Relaxed structures: TiW2NbSe8

One point defect at a time was put into TiW2NbSe8: W vacancy; Ti-on-W antisite; Nb-on-W antisite. The perfect cell has 36 atoms. Its lattice was held, and the atoms relaxed.

TiW2NbSe8 (P-6m2), relaxed in rVV10:
{"group": "P-6m2", "cell": {"a": 3.429, "c": 26.045}, "sites": [["Nb", "1a", 0, 0, 0], ["Se", "2g", 0, 0, 0.1868], ["Se", "2g", 0, 0, 0.3149], ["Se", "2i", "2/3", "1/3", 0.0661], ["Se", "2i", "2/3", "1/3", 0.4366], ["Ti", "1b", 0, 0, 0.5], ["W", "2i", "2/3", "1/3", 0.2508]]}

A neutral W vacancy in TiW2NbSe8 (P-6m2), 36-atom cell, relaxed in r2SCAN+rVV10:
{"group": "P31m", "cell": {"a": 5.857, "c": 25.964}, "sites": [["Nb", "3c", 0, 0.3336, 0.9982], ["Se", "1a", 0, 0, 0.0633], ["Se", "1a", 0, 0, 0.44], ["Se", "1a", 0, 0, 0.565], ["Se", "1a", 0, 0, 0.9328], ["Se", "2b", "1/3", "2/3", 0.0636], ["Se", "2b", "1/3", "2/3", 0.4402], ["Se", "2b", "1/3", "2/3", 0.5655], ["Se", "2b", "1/3", "2/3", 0.9332], ["Se", "3c", 0, 0.333, 0.6865], ["Se", "3c", 0, 0.3333, 0.188], ["Se", "3c", 0, 0.3334, 0.3142], ["Se", "3c", 0, 0.3769, 0.8115], ["Ti", "3c", 0, 0.3333, 0.5026], ["W", "1a", 0, 0, 0.2511], ["W", "2b", "1/3", "2/3", 0.2511], ["W", "2b", "1/3", "2/3", 0.7444]]}

A neutral W vacancy in TiW2NbSe8 (P-6m2), 36-atom cell, relaxed in rVV10:
{"group": "P31m", "cell": {"a": 5.939, "c": 26.045}, "sites": [["Nb", "3c", 0, 0.3338, 0.9983], ["Se", "1a", 0, 0, 0.0644], ["Se", "1a", 0, 0, 0.4386], ["Se", "1a", 0, 0, 0.5653], ["Se", "1a", 0, 0, 0.9322], ["Se", "2b", "1/3", "2/3", 0.0647], ["Se", "2b", "1/3", "2/3", 0.4387], ["Se", "2b", "1/3", "2/3", 0.5655], ["Se", "2b", "1/3", "2/3", 0.9323], ["Se", "3c", 0, 0.3333, 0.187], ["Se", "3c", 0, 0.3334, 0.3152], ["Se", "3c", 0, 0.3364, 0.6857], ["Se", "3c", 0, 0.3551, 0.8124], ["Ti", "3c", 0, 0.3332, 0.5019], ["W", "1a", 0, 0, 0.2511], ["W", "2b", "1/3", "2/3", 0.2511], ["W", "2b", "1/3", "2/3", 0.7466]]}

A neutral Ti-on-W antisite in TiW2NbSe8 (P-6m2), 36-atom cell, relaxed in r2SCAN+rVV10:
{"group": "P31m", "cell": {"a": 5.857, "c": 25.964}, "sites": [["Nb", "3c", 0, 0.3333, 0.9996], ["Se", "1a", 0, 0, 0.0648], ["Se", "1a", 0, 0, 0.4378], ["Se", "1a", 0, 0, 0.5632], ["Se", "1a", 0, 0, 0.9345], ["Se", "2b", "1/3", "2/3", 0.0648], ["Se", "2b", "1/3", "2/3", 0.4379], ["Se", "2b", "1/3", "2/3", 0.5631], ["Se", "2b", "1/3", "2/3", 0.9344], ["Se", "3c", 0, 0.3333, 0.3135], ["Se", "3c", 0, 0.3333, 0.1874], ["Se", "3c", 0, 0.3379, 0.6866], ["Se", "3c", 0, 0.3379, 0.8122], ["Ti", "1a", 0, 0, 0.7493], ["Ti", "3c", 0, 0.3332, 0.5006], ["W", "1a", 0, 0, 0.2504], ["W", "2b", "1/3", "2/3", 0.2504], ["W", "2b", "1/3", "2/3", 0.7494]]}

A neutral Ti-on-W antisite in TiW2NbSe8 (P-6m2), 36-atom cell, relaxed in rVV10:
{"group": "P31m", "cell": {"a": 5.939, "c": 26.045}, "sites": [["Nb", "3c", 0, 0.3334, 0.9997], ["Se", "1a", 0, 0, 0.0659], ["Se", "1a", 0, 0, 0.437], ["Se", "1a", 0, 0, 0.5638], ["Se", "1a", 0, 0, 0.9337], ["Se", "2b", "1/3", "2/3", 0.0658], ["Se", "2b", "1/3", "2/3", 0.4371], ["Se", "2b", "1/3", "2/3", 0.5638], ["Se", "2b", "1/3", "2/3", 0.9336], ["Se", "3c", 0, 0.3333, 0.3149], ["Se", "3c", 0, 0.3333, 0.1868], ["Se", "3c", 0, 0.337, 0.6853], ["Se", "3c", 0, 0.337, 0.8128], ["Ti", "1a", 0, 0, 0.7489], ["Ti", "3c", 0, 0.3332, 0.5005], ["W", "1a", 0, 0, 0.2508], ["W", "2b", "1/3", "2/3", 0.2508], ["W", "2b", "1/3", "2/3", 0.749]]}

A neutral Nb-on-W antisite in TiW2NbSe8 (P-6m2), 36-atom cell, relaxed in r2SCAN+rVV10:
{"group": "P31m", "cell": {"a": 5.857, "c": 25.964}, "sites": [["Nb", "1a", 0, 0, 0.7493], ["Nb", "3c", 0, 0.3333, 0], ["Se", "1a", 0, 0, 0.0652], ["Se", "1a", 0, 0, 0.4375], ["Se", "1a", 0, 0, 0.5628], ["Se", "1a", 0, 0, 0.9348], ["Se", "2b", "1/3", "2/3", 0.0652], ["Se", "2b", "1/3", "2/3", 0.4376], ["Se", "2b", "1/3", "2/3", 0.5627], ["Se", "2b", "1/3", "2/3", 0.9348], ["Se", "3c", 0, 0.3333, 0.1875], ["Se", "3c", 0, 0.3333, 0.3135], ["Se", "3c", 0, 0.3402, 0.8129], ["Se", "3c", 0, 0.3403, 0.6858], ["Ti", "3c", 0, 0.3332, 0.5002], ["W", "1a", 0, 0, 0.2505], ["W", "2b", "1/3", "2/3", 0.2505], ["W", "2b", "1/3", "2/3", 0.7494]]}

A neutral Nb-on-W antisite in TiW2NbSe8 (P-6m2), 36-atom cell, relaxed in rVV10:
{"group": "P31m", "cell": {"a": 5.939, "c": 26.045}, "sites": [["Nb", "1a", 0, 0, 0.7489], ["Nb", "3c", 0, 0.3333, 0.0002], ["Se", "1a", 0, 0, 0.0663], ["Se", "1a", 0, 0, 0.4367], ["Se", "1a", 0, 0, 0.5635], ["Se", "1a", 0, 0, 0.9341], ["Se", "2b", "1/3", "2/3", 0.0663], ["Se", "2b", "1/3", "2/3", 0.4367], ["Se", "2b", "1/3", "2/3", 0.5634], ["Se", "2b", "1/3", "2/3", 0.9341], ["Se", "3c", 0, 0.3333, 0.1868], ["Se", "3c", 0, 0.3333, 0.3149], ["Se", "3c", 0, 0.3397, 0.8135], ["Se", "3c", 0, 0.3398, 0.6843], ["Ti", "3c", 0, 0.3332, 0.5001], ["W", "1a", 0, 0, 0.2508], ["W", "2b", "1/3", "2/3", 0.2508], ["W", "2b", "1/3", "2/3", 0.7489]]}
